V5Mo7 (C2/m)

The starting structure is a calculated one from the Alexandria database (agm003293299).

Method
Our DFT code relaxed the cell in r2SCAN, with our DFT code's soft PAW datasets, plane waves to 500 eV, Gaussian smearing of 0.1 eV. That geometry also served for the hybrid HSE06 (our DFT code). A copy was also relaxed with PBEsol (our DFT code).

Computing times, on virtual CPUs of a shared Intel Xeon server
Method | k-points | One run
r2SCAN (our DFT code) | 11×11×4 | 1.8 min on 4 CPUs
r2SCAN (VASP) | 11×11×4 | not given
PBEsol (our DFT code) | 11×11×4 | 2.1 min on 4 CPUs
r2SCAN+SOC (our DFT code) | 11×11×4 | 3.4 min on 6 CPUs
HSE06 (our DFT code) | 10×10×4 | 2.5 min on 16 CPUs
HSE12s (our DFT code) | 10×10×4 | 1.8 min on 16 CPUs
PBEsol+DMFT (w2dynamics) | 12×12×4 | not given
One run is the wall time to compute the 12-atom cell from scratch, at fixed geometry with those k-points, plus any analysis of its bands, orbitals and charges, which differs between methods. DMFT's k-points and times are for primitive cells, which can have fewer atoms, and one run covers its bands and all the iterations of its loop.

HSE06 tends to make a metal's bands too wide and its moments too large, so a GGA is often nearer to measurement. The density of states is a broadened average over interpolated bands, and can be 20% or more from the value at the Fermi level itself.

Structure
The crystal is monoclinic (C2/m). Its primitive cell in extended XYZ format, in Å:
12
Lattice="0 -3.0786 0 -6.4915 1.5393 -0.0024 0.0105 0 -8.7413" pbc="T T T"
V 0 0 0
V -4.325 -1.539 -2.208
V -2.156 0 -6.536
V -2.179 -1.539 -4.372
V -4.302 0 -4.372
Mo 0.005 0 -4.371
Mo -4.298 -1.539 -6.534
Mo -2.183 0 -2.209
Mo -2.145 -1.539 -8.741
Mo -4.336 0 -0.002
Mo -0.015 -1.539 -6.553
Mo -6.466 0 -2.19

Properties
Property | r2SCAN | HSE06 | PBEsol
Formation energy (eV/atom) | −0.122 | n/a | −0.119
Volume per atom (Å³) | 14.56 | n/a | 14.26
Bulk modulus (GPa) | n/a | n/a | 248
Density of states within 0.4 eV of E_F (states/eV per atom) | 0.68 | 0.56 | 0.68
Shear modulus (GPa) | n/a | n/a | 96

It has no band gap in r2SCAN, and the states at the Fermi level are mainly V d and Mo d. It has none in HSE06 or HSE12s either. The machine-learned potential PET-OMAD-S disagrees on the shear modulus, giving 69 GPa. Dynamical mean-field theory (PBEsol+DMFT in w2dynamics; U = 3.2 eV and J = 0.53 eV on Mo d; U = 4.9 eV and J = 0.64 eV on V d) describes the paramagnet at 600 K. Such results depend on U and J. The paramagnet is a Fermi liquid. It has a mass enhancement of 1.2 and no large unscreened d moment.

Stability
At 0 K, PBEsol finds no imaginary vibration at the zone centre.